Computed properties of Pb3SSeTe (P3m1)

The starting structure is that of PbS (Fm-3m), with 1/3 of the S replaced by Te and 1/3 of the S replaced by Se in one ordered arrangement.

How was it computed?
The geometry is from PBEsol (our DFT code, 420 eV cutoff) under symmetry constraints. Single-point runs followed with the hybrid HSE06@PBE (GPAW) and r2SCAN (our DFT code). Values from the machine-learned potential PET-OMAD-S follow a separate relaxation.

Computing times, on virtual CPUs of a shared Intel Xeon (Granite Rapids) server
Method | k-points | One run
PBEsol (our DFT code) | 7×7×2 | 48 s on 1 CPU
r2SCAN (our DFT code) | 7×7×2 | 26 s on 1 CPU
HSE06@PBE (GPAW) | 4×4×1 | not given
PET-OMAD-S | n/a | under 1 s on 1 CPU
One run is the wall time to compute the 6-atom cell from scratch, at fixed geometry with those k-points, plus any analysis of its bands, orbitals and charges, which differs between methods.

Spin-orbit coupling is left out of the properties listed below, though the crystal holds Pb and Te. The formation energy's elemental references include the S8 molecule.

What does the calculation predict?
Band gap (eV): PBEsol gives 0.33, HSE06@PBE gives 0.70, r2SCAN gives 0.68
Formation energy (eV/atom): PBEsol gives −0.479, PET-OMAD-S gives −0.474
Volume per atom (Å³): PBEsol gives 29.02, PET-OMAD-S gives 29.07
Bulk modulus (GPa): PET-OMAD-S gives 48
Harmonic-mean electron mass (m_e): r2SCAN gives 0.149

In PBEsol the gap is nearly direct; the valence edge is mainly Pb s, Te p and Se p; the conduction edge is mainly Pb p.

What is known of its stability?
At 0 K, PET-OMAD-S finds no imaginary vibration in a supercell of 24 atoms.

Where are the atoms?
The crystal is trigonal (P3m1). Its primitive cell in JSON:
{"lattice_angstrom": [[4.3458, 0.0, 0.0], [-2.1729, 3.7636, 0.0], [0.0, 0.0, 10.6452]], "species": ["S", "Se", "Te", "Pb", "Pb", "Pb"], "fractional": [[0.3333, 0.6667, 0.8264], [0.0, 0.0, 0.5106], [0.6667, 0.3333, 0.1622], [0.0, 0.0, 0.977], [0.6667, 0.3333, 0.6756], [0.3333, 0.6667, 0.3482]]}